Relaxed structures: MnO2

In MnO2, every Mn atom was replaced by Ti, V or Zr. Each began in the structure of MnO2, and the atoms and the lattice relaxed within its symmetry.

MnO2 (Pnma), spin-polarized, relaxed in PBE (VASP):
{"group": "Pnma", "cell": {"a": 9.29, "b": 2.87, "c": 4.599}, "sites": [["Mn", "4c", 0.1361, 0.75, 0.5264], ["O", "4c", 0.0356, 0.25, 0.7085], ["O", "4c", 0.2204, 0.25, 0.3152]]}

TiO2 (Pnma), relaxed in PBE (VASP):
{"group": "Pnma", "cell": {"a": 9.525, "b": 2.979, "c": 4.971}, "sites": [["O", "4c", 0.0299, 0.25, 0.7036], ["O", "4c", 0.2335, 0.25, 0.3671], ["Ti", "4c", 0.1377, 0.75, 0.5806]]}

ZrO2 (Pnma), relaxed in PBE (VASP):
{"group": "Pnma", "cell": {"a": 10.223, "b": 3.286, "c": 5.279}, "sites": [["O", "4c", 0.0469, 0.25, 0.6731], ["O", "4c", 0.2224, 0.25, 0.2932], ["Zr", "4c", 0.1402, 0.75, 0.4998]]}

VO2 (Pmc21), held on the lattice of MnO2, spin-polarized, relaxed in PBE (VASP):
{"group": "Pmc2_1", "cell": {"a": 2.87, "b": 4.598, "c": 9.292}, "sites": [["O", "2a", 0, 0.1373, 0.2319], ["O", "2a", 0, 0.4776, 0.0162], ["O", "2b", 0.5, 0.0217, 0.9837], ["O", "2b", 0.5, 0.3626, 0.7679], ["V", "2a", 0, 0.1463, 0.8677], ["V", "2b", 0.5, 0.3537, 0.1327]]}
